Relaxed structures: HgZn2S2Se

In HgZn2S2Se, every Zn atom was replaced by Mg or Cd. Each began in the structure of HgZn2S2Se, and the atoms and the lattice relaxed within its symmetry.

HgZn2S2Se (P3m1), relaxed in LDA (GPAW):
{"group": "P3m1", "cell": {"a": 3.882, "c": 9.803}, "sites": [["Hg", "1a", 0, 0, 0.021], ["S", "1a", 0, 0, 0.2724], ["S", "1c", "2/3", "1/3", 0.5765], ["Se", "1b", "1/3", "2/3", 0.8908], ["Zn", "1b", "1/3", "2/3", 0.6467], ["Zn", "1c", "2/3", "1/3", 0.3426]]}

HgZn2S2Se (P3m1), relaxed in r2SCAN (VASP):
{"group": "P3m1", "cell": {"a": 3.959, "c": 9.976}, "sites": [["Hg", "1a", 0, 0, 0.0203], ["S", "1a", 0, 0, 0.272], ["S", "1c", "2/3", "1/3", 0.5763], ["Se", "1b", "1/3", "2/3", 0.8917], ["Zn", "1b", "1/3", "2/3", 0.6476], ["Zn", "1c", "2/3", "1/3", 0.3423]]}

HgMg2S2Se (P3m1), relaxed in LDA (GPAW):
{"group": "P3m1", "cell": {"a": 4.077, "c": 9.945}, "sites": [["Hg", "1a", 0, 0, 0.0148], ["Mg", "1b", "1/3", "2/3", 0.6499], ["Mg", "1c", "2/3", "1/3", 0.3341], ["S", "1a", 0, 0, 0.2665], ["S", "1c", "2/3", "1/3", 0.5786], ["Se", "1b", "1/3", "2/3", 0.906]]}

HgMg2S2Se (P3m1), relaxed in r2SCAN (VASP):
{"group": "P3m1", "cell": {"a": 4.122, "c": 10.128}, "sites": [["Hg", "1a", 0, 0, 0.0155], ["Mg", "1b", "1/3", "2/3", 0.6498], ["Mg", "1c", "2/3", "1/3", 0.3355], ["S", "1a", 0, 0, 0.2672], ["S", "1c", "2/3", "1/3", 0.5779], ["Se", "1b", "1/3", "2/3", 0.9041]]}

HgCd2S2Se (P3m1), relaxed in LDA (GPAW):
{"group": "P3m1", "cell": {"a": 4.138, "c": 10.167}, "sites": [["Cd", "1b", "1/3", "2/3", 0.6553], ["Cd", "1c", "2/3", "1/3", 0.3338], ["Hg", "1a", 0, 0, 0.0118], ["S", "1a", 0, 0, 0.2584], ["S", "1c", "2/3", "1/3", 0.5797], ["Se", "1b", "1/3", "2/3", 0.911]]}

HgCd2S2Se (P3m1), held on the lattice of HgZn2S2Se, relaxed in PBEsol (VASP):
{"group": "P3m1", "cell": {"a": 3.937, "c": 9.908}, "sites": [["Cd", "1b", "1/3", "2/3", 0.6563], ["Cd", "1c", "2/3", "1/3", 0.3354], ["Hg", "1a", 0, 0, 0.0162], ["S", "1a", 0, 0, 0.2573], ["S", "1c", "2/3", "1/3", 0.5775], ["Se", "1b", "1/3", "2/3", 0.9072]]}

HgCd2S2Se (P3m1), held on the lattice of HgZn2S2Se, relaxed in LDA (GPAW):
{"group": "P3m1", "cell": {"a": 3.882, "c": 9.803}, "sites": [["Cd", "1b", "1/3", "2/3", 0.656], ["Cd", "1c", "2/3", "1/3", 0.336], ["Hg", "1a", 0, 0, 0.0171], ["S", "1a", 0, 0, 0.2579], ["S", "1c", "2/3", "1/3", 0.5773], ["Se", "1b", "1/3", "2/3", 0.9057]]}

HgCd2S2Se (P3m1), held on the lattice of HgZn2S2Se, relaxed in r2SCAN (VASP):
{"group": "P3m1", "cell": {"a": 3.959, "c": 9.976}, "sites": [["Cd", "1b", "1/3", "2/3", 0.6569], ["Cd", "1c", "2/3", "1/3", 0.3354], ["Hg", "1a", 0, 0, 0.0162], ["S", "1a", 0, 0, 0.2569], ["S", "1c", "2/3", "1/3", 0.5773], ["Se", "1b", "1/3", "2/3", 0.9073]]}
